Relaxed structures: YSc2PtGa3Ge2

One point defect at a time was put into YSc2PtGa3Ge2: Ge vacancy; H interstitial. The perfect cell has 36 atoms. Its lattice was held, and the atoms relaxed.

YSc2PtGa3Ge2 (Amm2), relaxed in PBEsol:
{"group": "Amm2", "cell": {"a": 4.077, "b": 11.876, "c": 6.636}, "sites": [["Ga", "2b", 0.5, 0, 0.3348], ["Ga", "4e", 0.5, 0.1198, 0.6986], ["Ge", "4e", 0.5, 0.1731, 0.0854], ["Pt", "2a", 0, 0, 0.5672], ["Sc", "4d", 0, 0.2086, 0.3803], ["Y", "2a", 0, 0, 0.0011]]}

A neutral Ge vacancy in YSc2PtGa3Ge2 (Amm2), 36-atom cell, relaxed in r2SCAN:
35
Lattice="4.1074 0 6.6672 4.1074 0 -6.6672 0 12.007 0" pbc="T T T"
Sc 4.089 3.505 -5.861
Sc 4.145 8.481 -5.867
Pt 4.098 0.038 -3.767
Y 4.143 6.028 -3.367
Sc 4.106 2.516 -2.529
Sc 4.163 9.499 -2.549
Ga 6.161 11.952 -2.259
Ga 2.054 11.985 -2.24
Ga 6.161 7.467 -1.518
Ga 2.054 4.585 -1.262
Ga 6.161 4.553 -1.328
Ga 2.054 7.436 -1.333
Ge 6.161 2.057 -0.565
Ge 2.054 9.933 -0.552
Ge 2.054 2.069 -0.545
Pt 4.104 5.973 -0.459
Ge 6.161 9.888 -0.531
Y 0 11.997 0
Y 4.108 11.997 0
Sc 4.126 3.505 0.806
Sc 4.07 8.481 0.8
Ga 6.161 6.087 1.025
Ga 2.054 6.214 1.153
Ga 2.054 1.379 2.015
Ga 6.161 1.472 2.02
Ga 6.161 10.581 2.03
Ga 2.054 10.333 2.108
Ge 2.054 3.924 2.732
Ge 6.161 3.966 2.795
Ge 6.161 8.097 2.776
Pt 4.117 0.038 2.9
Y 4.072 6.028 3.3
Sc 4.109 2.516 4.138
Sc 4.052 9.499 4.118
Pt 4.111 5.973 6.208

A neutral Ge vacancy in YSc2PtGa3Ge2 (Amm2), 36-atom cell, relaxed in PBEsol:
35
Lattice="4.0772 0 6.636 4.0772 0 -6.636 0 11.8757 0" pbc="T T T"
Sc 4.058 3.466 -5.842
Sc 4.112 8.406 -5.818
Pt 4.072 0.015 -3.756
Y 4.107 5.954 -3.352
Sc 4.077 2.486 -2.524
Sc 4.12 9.38 -2.508
Ga 6.116 11.827 -2.234
Ga 2.039 11.854 -2.222
Ga 6.116 7.385 -1.532
Ga 2.039 4.531 -1.269
Ga 6.116 4.508 -1.339
Ga 2.039 7.368 -1.334
Ge 2.039 2.044 -0.551
Ge 6.116 2.037 -0.572
Pt 4.073 5.93 -0.464
Ge 2.039 9.837 -0.534
Ge 6.116 9.78 -0.526
Y 4.081 11.872 0
Y 8.151 11.872 0
Sc 4.097 3.466 0.794
Sc 4.042 8.406 0.818
Ga 6.116 6.009 1.032
Ga 2.039 6.154 1.16
Ga 2.039 1.368 1.998
Ga 6.116 1.452 2.004
Ga 6.116 10.459 2.01
Ga 2.039 10.205 2.114
Ge 2.039 3.888 2.702
Ge 6.116 3.923 2.773
Ge 6.116 8.001 2.763
Pt 4.083 0.015 2.88
Y 4.048 5.954 3.284
Sc 4.077 2.486 4.112
Sc 4.035 9.38 4.128
Pt 4.081 5.93 6.173

A neutral H interstitial in YSc2PtGa3Ge2 (Amm2), 36-atom cell, relaxed in r2SCAN:
{"group": "Amm2", "cell": {"a": 12.007, "b": 8.215, "c": 13.334}, "sites": [["Ga", "2a", 0, 0, 0.0817], ["Ga", "2a", 0, 0, 0.5816], ["Ga", "2b", 0.5, 0, 0.3321], ["Ga", "2b", 0.5, 0, 0.8312], ["Ga", "4c", 0.1165, 0, 0.3995], ["Ga", "4c", 0.1224, 0, 0.9012], ["Ga", "4c", 0.3801, 0, 0.1515], ["Ga", "4c", 0.383, 0, 0.649], ["Ge", "4c", 0.1723, 0, 0.2079], ["Ge", "4c", 0.1809, 0, 0.7033], ["Ge", "4c", 0.3256, 0, 0.4551], ["Ge", "4c", 0.3299, 0, 0.9591], ["H", "2a", 0, 0, 0.8028], ["Pt", "4d", 0, 0.2496, 0.9688], ["Pt", "4e", 0.5, 0.2487, 0.217], ["Sc", "8f", 0.2081, 0.2491, 0.0577], ["Sc", "8f", 0.2914, 0.2469, 0.8089], ["Y", "4d", 0, 0.2415, 0.7484], ["Y", "4e", 0.5, 0.2472, 0.4989]]}

A neutral H interstitial in YSc2PtGa3Ge2 (Amm2), 36-atom cell, relaxed in PBEsol:
{"group": "Amm2", "cell": {"a": 11.876, "b": 8.154, "c": 13.272}, "sites": [["Ga", "2a", 0, 0, 0.0823], ["Ga", "2a", 0, 0, 0.5819], ["Ga", "2b", 0.5, 0, 0.3325], ["Ga", "2b", 0.5, 0, 0.8316], ["Ga", "4c", 0.1174, 0, 0.3992], ["Ga", "4c", 0.1226, 0, 0.9012], ["Ga", "4c", 0.38, 0, 0.1508], ["Ga", "4c", 0.3821, 0, 0.6483], ["Ge", "4c", 0.1723, 0, 0.208], ["Ge", "4c", 0.179, 0, 0.7041], ["Ge", "4c", 0.3261, 0, 0.4553], ["Ge", "4c", 0.3299, 0, 0.9587], ["H", "2a", 0, 0, 0.7996], ["Pt", "4d", 0, 0.2495, 0.968], ["Pt", "4e", 0.5, 0.2491, 0.2165], ["Sc", "8f", 0.2088, 0.249, 0.0587], ["Sc", "8f", 0.2907, 0.2473, 0.8096], ["Y", "4d", 0, 0.2435, 0.7482], ["Y", "4e", 0.5, 0.2478, 0.4988]]}
